Relaxed structures: Sc4InN3

One point defect at a time was put into Sc4InN3: N vacancy (site 2 of 2); Sc-on-In antisite; Sc interstitial. The perfect cell has 48 atoms. Its lattice was held, and the atoms relaxed.

Sc4InN3 (P63/mmc), relaxed in r2SCAN:
{"group": "P6_3/mmc", "cell": {"a": 3.224, "c": 25.212}, "sites": [["In", "2c", "1/3", "2/3", 0.25], ["N", "2a", 0, 0, 0], ["N", "4f", "1/3", "2/3", 0.6049], ["Sc", "4e", 0, 0, 0.1495], ["Sc", "4f", "1/3", "2/3", 0.0498]]}

Sc4InN3 (P63/mmc), relaxed in PBEsol:
{"group": "P6_3/mmc", "cell": {"a": 3.199, "c": 25.054}, "sites": [["In", "2d", "1/3", "2/3", 0.75], ["N", "2a", 0, 0, 0], ["N", "4f", "1/3", "2/3", 0.1049], ["Sc", "4e", 0, 0, 0.1488], ["Sc", "4f", "1/3", "2/3", 0.5496]]}

A neutral N vacancy (site 2 of 2) in Sc4InN3 (P63/mmc), 48-atom cell, relaxed in r2SCAN:
{"group": "P31m", "cell": {"a": 5.585, "c": 25.212}, "sites": [["In", "1a", 0, 0, 0.2498], ["In", "2b", "1/3", "2/3", 0.2499], ["In", "3c", 0, 0.3323, 0.7504], ["N", "1a", 0, 0, 0.8951], ["N", "2b", "1/3", "2/3", 0.6046], ["N", "2b", "1/3", "2/3", 0.895], ["N", "3c", 0, 0.3333, 0.1047], ["N", "3c", 0, 0.3335, 0.3951], ["N", "3c", 0, 0.6667, 0.9999], ["N", "3c", 0, 0.6675, 0.5004], ["Sc", "1a", 0, 0, 0.0497], ["Sc", "1a", 0, 0, 0.4504], ["Sc", "2b", "1/3", "2/3", 0.0497], ["Sc", "2b", "1/3", "2/3", 0.4491], ["Sc", "3c", 0, 0.3333, 0.9501], ["Sc", "3c", 0, 0.3463, 0.5487], ["Sc", "3c", 0, 0.6516, 0.6517], ["Sc", "3c", 0, 0.6666, 0.1493], ["Sc", "3c", 0, 0.6669, 0.8505], ["Sc", "3c", 0, 0.6674, 0.3504]]}

A neutral N vacancy (site 2 of 2) in Sc4InN3 (P63/mmc), 48-atom cell, relaxed in PBEsol:
{"group": "P31m", "cell": {"a": 5.541, "c": 25.054}, "sites": [["In", "1a", 0, 0, 0.2498], ["In", "2b", "1/3", "2/3", 0.2499], ["In", "3c", 0, 0.3321, 0.7504], ["N", "1a", 0, 0, 0.895], ["N", "2b", "1/3", "2/3", 0.6048], ["N", "2b", "1/3", "2/3", 0.895], ["N", "3c", 0, 0.3333, 0.1047], ["N", "3c", 0, 0.3334, 0.3951], ["N", "3c", 0, 0.6667, 0.9999], ["N", "3c", 0, 0.6674, 0.5004], ["Sc", "1a", 0, 0, 0.0494], ["Sc", "1a", 0, 0, 0.4506], ["Sc", "2b", "1/3", "2/3", 0.0494], ["Sc", "2b", "1/3", "2/3", 0.4495], ["Sc", "3c", 0, 0.3333, 0.9503], ["Sc", "3c", 0, 0.3458, 0.5486], ["Sc", "3c", 0, 0.6528, 0.651], ["Sc", "3c", 0, 0.6666, 0.1487], ["Sc", "3c", 0, 0.6668, 0.851], ["Sc", "3c", 0, 0.6673, 0.351]]}

A neutral Sc-on-In antisite in Sc4InN3 (P63/mmc), 48-atom cell, relaxed in r2SCAN:
{"group": "P-62m", "cell": {"a": 5.585, "c": 25.212}, "sites": [["In", "2c", "1/3", "2/3", 0], ["In", "3g", 0, 0.3334, 0.5], ["N", "2e", 0, 0, 0.3569], ["N", "4h", "1/3", "2/3", 0.3568], ["N", "6i", 0, 0.3348, 0.1489], ["N", "6i", 0, 0.6672, 0.2529], ["Sc", "1a", 0, 0, 0], ["Sc", "2e", 0, 0, 0.2036], ["Sc", "4h", "1/3", "2/3", 0.203], ["Sc", "6i", 0, 0.3335, 0.3021], ["Sc", "6i", 0, 0.6667, 0.4011], ["Sc", "6i", 0, 0.6685, 0.1041]]}

A neutral Sc-on-In antisite in Sc4InN3 (P63/mmc), 48-atom cell, relaxed in PBEsol:
{"group": "P-62m", "cell": {"a": 5.541, "c": 25.054}, "sites": [["In", "2c", "1/3", "2/3", 0], ["In", "3g", 0, 0.3334, 0.5], ["N", "2e", 0, 0, 0.3564], ["N", "4h", "1/3", "2/3", 0.3563], ["N", "6i", 0, 0.3342, 0.1478], ["N", "6i", 0, 0.6671, 0.2521], ["Sc", "1a", 0, 0, 0], ["Sc", "2e", 0, 0, 0.2028], ["Sc", "4h", "1/3", "2/3", 0.2024], ["Sc", "6i", 0, 0.3335, 0.3011], ["Sc", "6i", 0, 0.6664, 0.1037], ["Sc", "6i", 0, 0.6667, 0.4]]}

A neutral Sc interstitial in Sc4InN3 (P63/mmc), 48-atom cell, relaxed in r2SCAN:
{"group": "Amm2", "cell": {"a": 25.212, "b": 9.673, "c": 5.585}, "sites": [["In", "2a", 0, 0, 0.9995], ["In", "2b", 0.5, 0, 0.1753], ["In", "4d", 0, 0.1666, 0.4997], ["In", "4e", 0.5, 0.2481, 0.9177], ["N", "4c", 0.1424, 0, 0.3329], ["N", "4c", 0.2459, 0, 0.6663], ["N", "4c", 0.3499, 0, 0.0022], ["N", "8f", 0.1424, 0.1667, 0.833], ["N", "8f", 0.246, 0.1667, 0.1663], ["N", "8f", 0.3499, 0.168, 0.4984], ["Sc", "2b", 0.5, 0, 0.6715], ["Sc", "4c", 0.0984, 0, 0.6663], ["Sc", "4c", 0.1971, 0, 0.9993], ["Sc", "4c", 0.2954, 0, 0.3319], ["Sc", "4c", 0.3907, 0, 0.6662], ["Sc", "8f", 0.0984, 0.1667, 0.1663], ["Sc", "8f", 0.1971, 0.1665, 0.4998], ["Sc", "8f", 0.2954, 0.1672, 0.8335], ["Sc", "8f", 0.3948, 0.1667, 0.1664]]}

A neutral Sc interstitial in Sc4InN3 (P63/mmc), 48-atom cell, relaxed in PBEsol:
{"group": "Amm2", "cell": {"a": 25.054, "b": 9.596, "c": 5.541}, "sites": [["In", "2a", 0, 0, 0.0004], ["In", "2b", 0.5, 0, 0.8265], ["In", "4d", 0, 0.1666, 0.5001], ["In", "4e", 0.5, 0.2479, 0.0836], ["N", "4c", 0.1426, 0, 0.667], ["N", "4c", 0.2462, 0, 0.3335], ["N", "4c", 0.3503, 0, 0.9976], ["N", "8f", 0.1426, 0.1667, 0.1668], ["N", "8f", 0.2464, 0.1667, 0.8335], ["N", "8f", 0.3503, 0.168, 0.5015], ["Sc", "2b", 0.5, 0, 0.3306], ["Sc", "4c", 0.0991, 0, 0.3335], ["Sc", "4c", 0.1976, 0, 0.0004], ["Sc", "4c", 0.2956, 0, 0.6677], ["Sc", "4c", 0.391, 0, 0.3337], ["Sc", "8f", 0.0991, "1/6", 0.8335], ["Sc", "8f", 0.1976, 0.1666, 0.5001], ["Sc", "8f", 0.2956, 0.1671, 0.1664], ["Sc", "8f", 0.3946, 0.1667, 0.8335]]}
